Relaxed structures: Sr2ZrAlO6

In Sr2ZrAlO6, one O atom in 18 was replaced by N or S. All runs used one cell of 30 atoms, in which the atoms and the lattice relaxed.

Sr2ZrAlO6 (I4/mmm), relaxed in r2SCAN:
{"group": "I4/mmm", "cell": {"a": 5.608, "c": 7.932}, "sites": [["Al", "2a", 0, 0, 0], ["O", "4e", 0, 0, 0.2388], ["O", "8h", 0.2388, 0.2388, 0], ["Sr", "4d", 0, 0.5, 0.25], ["Zr", "2b", 0, 0, 0.5]]}

Sr2ZrAlO6 (I4/mmm), relaxed in PBEsol:
{"group": "I4/mmm", "cell": {"a": 5.59, "c": 7.907}, "sites": [["Al", "2a", 0, 0, 0], ["O", "4e", 0, 0, 0.2392], ["O", "8h", 0.2391, 0.2391, 0], ["Sr", "4d", 0, 0.5, 0.25], ["Zr", "2b", 0, 0, 0.5]]}

Sr2ZrAlO6 (I4/mmm), relaxed in HSE06:
{"group": "I4/mmm", "cell": {"a": 5.598, "c": 7.921}, "sites": [["Al", "2a", 0, 0, 0], ["O", "4e", 0, 0, 0.2394], ["O", "8h", 0.2393, 0.2393, 0], ["Sr", "4d", 0, 0.5, 0.25], ["Zr", "2b", 0, 0, 0.5]]}

Sr2ZrAlO6 (I4/mmm), relaxed in HSEsol:
{"group": "I4/mmm", "cell": {"a": 5.556, "c": 7.861}, "sites": [["Al", "2a", 0, 0, 0], ["O", "4e", 0, 0, 0.2391], ["O", "8h", 0.239, 0.239, 0], ["Sr", "4d", 0, 0.5, 0.25], ["Zr", "2b", 0, 0, 0.5]]}

N substituting for O in Sr2ZrAlO6 (I4/mmm), 1 in 18, relaxed in r2SCAN:
30
Lattice="0 -3.975 -3.975 0 -3.975 3.975 -11.9108 3.975 0" pbc="T T T"
O -11.873 0 -2.084
Sr -9.896 -1.987 -1.987
Sr -5.919 -1.987 -1.987
Sr -2.019 -1.987 -1.987
O -3.962 -3.975 -1.902
O -7.986 0 -1.912
O -3.962 -5.877 0
N -10.088 -3.975 0
Zr -7.857 -3.975 0
O -5.848 -3.975 0
Al -3.952 -3.975 0
O -2.034 -3.975 0
O -11.873 -2.084 0
O -3.962 -2.073 0
O -7.986 -1.912 0
Zr -11.879 0 0
O -9.841 0 0
Al -7.965 0 0
O -6.08 0 0
Zr -3.986 0 0
O -1.915 0 0
Al -0.089 0 0
O -7.986 1.912 0
O -11.873 2.084 0
O -3.962 -3.975 1.902
O -7.986 0 1.912
Sr -9.896 -1.987 1.987
Sr -5.919 -1.987 1.987
Sr -2.019 -1.987 1.987
O -11.873 0 2.084

N substituting for O in Sr2ZrAlO6 (I4/mmm), 1 in 18, relaxed in PBEsol:
30
Lattice="0 -3.9602 -3.9602 0 -3.9602 3.9602 -11.8777 3.9602 0" pbc="T T T"
O -11.842 0 -2.073
Sr -9.872 -1.98 -1.98
Sr -5.899 -1.98 -1.98
Sr -2.016 -1.98 -1.98
O -3.951 -3.96 -1.897
O -7.962 0 -1.905
O -3.951 -5.858 0
N -10.046 -3.96 0
Zr -7.844 -3.96 0
O -5.834 -3.96 0
Al -3.942 -3.96 0
O -2.029 -3.96 0
O -11.842 -2.073 0
O -3.951 -2.063 0
O -7.962 -1.905 0
Zr -11.849 0 0
O -9.816 0 0
Al -7.942 0 0
O -6.058 0 0
Zr -3.974 0 0
O -1.913 0 0
Al -0.082 0 0
O -7.962 1.905 0
O -11.842 2.073 0
O -3.951 -3.96 1.897
O -7.962 0 1.905
Sr -9.872 -1.98 1.98
Sr -5.899 -1.98 1.98
Sr -2.016 -1.98 1.98
O -11.842 0 2.073

N substituting for O in Sr2ZrAlO6 (I4/mmm), 1 in 18, relaxed in HSE06:
30
Lattice="0 -3.9738 -3.9738 0 -3.9738 3.9738 -11.8928 3.9738 0" pbc="T T T"
O -11.742 0 -2.107
Sr -9.786 -1.987 -1.987
Sr -5.907 -1.987 -1.987
Sr -2.154 -1.987 -1.987
O -3.948 -3.974 -1.908
O -8.021 0 -1.935
O -3.948 -5.882 0
N -10.244 -3.974 0
Zr -7.812 -3.974 0
O -5.853 -3.974 0
Al -3.945 -3.974 0
O -1.964 -3.974 0
O -11.742 -2.107 0
O -3.948 -2.066 0
O -8.021 -1.935 0
Zr -11.797 0 0
O -9.819 0 0
Al -7.96 0 0
O -6.089 0 0
Zr -4.034 0 0
O -1.936 0 0
Al -0.185 0 0
O -8.021 1.935 0
O -11.742 2.107 0
O -3.948 -3.974 1.908
O -8.021 0 1.935
Sr -9.786 -1.987 1.987
Sr -5.907 -1.987 1.987
Sr -2.154 -1.987 1.987
O -11.742 0 2.107

N substituting for O in Sr2ZrAlO6 (I4/mmm), 1 in 18, relaxed in HSEsol:
30
Lattice="0 -3.9428 -3.9428 0 -3.9428 3.9428 -11.8033 3.9428 0" pbc="T T T"
O -11.645 0 -2.092
Sr -9.718 -1.971 -1.971
Sr -5.867 -1.971 -1.971
Sr -2.138 -1.971 -1.971
O -3.918 -3.943 -1.892
O -7.963 0 -1.917
O -3.918 -5.834 0
N -10.159 -3.943 0
Zr -7.758 -3.943 0
O -5.806 -3.943 0
Al -3.914 -3.943 0
O -1.955 -3.943 0
O -11.645 -2.092 0
O -3.918 -2.051 0
O -7.963 -1.917 0
Zr -11.71 0 0
O -9.743 0 0
Al -7.903 0 0
O -6.047 0 0
Zr -4.005 0 0
O -1.923 0 0
Al -0.181 0 0
O -7.963 1.917 0
O -11.645 2.092 0
O -3.918 -3.943 1.892
O -7.963 0 1.917
Sr -9.718 -1.971 1.971
Sr -5.867 -1.971 1.971
Sr -2.138 -1.971 1.971
O -11.645 0 2.092

S substituting for O in Sr2ZrAlO6 (I4/mmm), 1 in 18, relaxed in r2SCAN:
30
Lattice="0 -3.9595 -3.9595 0 -3.9595 3.9595 -12.5242 3.9595 0" pbc="T T T"
O -0.259 -3.96 -2.069
Sr -10.093 -1.98 -1.98
Sr -6.104 -1.98 -1.98
Sr -2.138 -1.98 -1.98
O -4.19 -3.96 -1.887
O -8.263 0 -1.893
O -0.259 -6.028 0
O -4.19 -5.846 0
S -10.615 -3.96 0
Zr -8.037 -3.96 0
O -6.074 -3.96 0
Al -4.125 -3.96 0
O -2.211 -3.96 0
Zr -0.008 -3.96 0
O -4.19 -2.073 0
O -8.263 -1.893 0
O -0.259 -1.891 0
O -10.45 0 0
Al -8.186 0 0
O -6.301 0 0
Zr -4.209 0 0
O -2.173 0 0
Al -0.381 0 0
O -8.263 1.893 0
O -4.19 -3.96 1.887
O -8.263 0 1.893
Sr -10.093 -1.98 1.98
Sr -6.104 -1.98 1.98
Sr -2.138 -1.98 1.98
O -0.259 -3.96 2.069

S substituting for O in Sr2ZrAlO6 (I4/mmm), 1 in 18, relaxed in PBEsol:
30
Lattice="0 -3.9503 -3.9503 0 -3.9503 3.9503 -12.4092 3.9503 0" pbc="T T T"
O -0.232 -3.95 -2.06
Sr -10.007 -1.975 -1.975
Sr -6.05 -1.975 -1.975
Sr -2.11 -1.975 -1.975
O -4.153 -3.95 -1.886
O -8.209 0 -1.897
O -0.232 -6.01 0
O -4.153 -5.836 0
S -10.514 -3.95 0
Zr -7.97 -3.95 0
O -6.014 -3.95 0
Al -4.08 -3.95 0
O -2.169 -3.95 0
O -4.153 -2.064 0
O -8.209 -1.897 0
O -0.232 -1.89 0
Zr -12.402 0 0
O -10.312 0 0
Al -8.175 0 0
O -6.268 0 0
Zr -4.183 0 0
O -2.155 0 0
Al -0.37 0 0
O -8.209 1.897 0
O -4.153 -3.95 1.886
O -8.209 0 1.897
Sr -10.007 -1.975 1.975
Sr -6.05 -1.975 1.975
Sr -2.11 -1.975 1.975
O -0.232 -3.95 2.06

S substituting for O in Sr2ZrAlO6 (I4/mmm), 1 in 18, relaxed in HSE06:
30
Lattice="0 -3.9646 -3.9646 0 -3.9646 3.9646 -12.3714 3.9646 0" pbc="T T T"
O -0.188 -3.965 -2.073
Sr -9.976 -1.982 -1.982
Sr -6.029 -1.982 -1.982
Sr -2.122 -1.982 -1.982
O -4.132 -3.965 -1.896
O -8.215 0 -1.913
O -0.188 -6.037 0
O -4.132 -5.861 0
S -10.514 -3.965 0
Zr -7.946 -3.965 0
O -6.003 -3.965 0
Al -4.069 -3.965 0
O -2.14 -3.965 0
O -4.132 -2.068 0
O -8.215 -1.913 0
O -0.188 -1.892 0
Zr -12.365 0 0
O -10.283 0 0
Al -8.164 0 0
O -6.262 0 0
Zr -4.178 0 0
O -2.138 0 0
Al -0.375 0 0
O -8.215 1.913 0
O -4.132 -3.965 1.896
O -8.215 0 1.913
Sr -9.976 -1.982 1.982
Sr -6.029 -1.982 1.982
Sr -2.122 -1.982 1.982
O -0.188 -3.965 2.073
